Relaxed structures: BiSCl

In BiSCl, every Cl atom was replaced by Br or I. Each began in the structure of BiSCl, and the atoms and the lattice relaxed within its symmetry.

BiSBr (Pnma), held on the lattice of BiSCl, relaxed in PBE+D3(BJ) (VASP):
{"group": "Pnma", "cell": {"a": 7.78, "b": 3.987, "c": 9.779}, "sites": [["Bi", "4c", 0.1557, 0.25, 0.1272], ["Br", "4c", 0.0072, 0.25, 0.6736], ["S", "4c", 0.1721, 0.75, 0.9414]]}
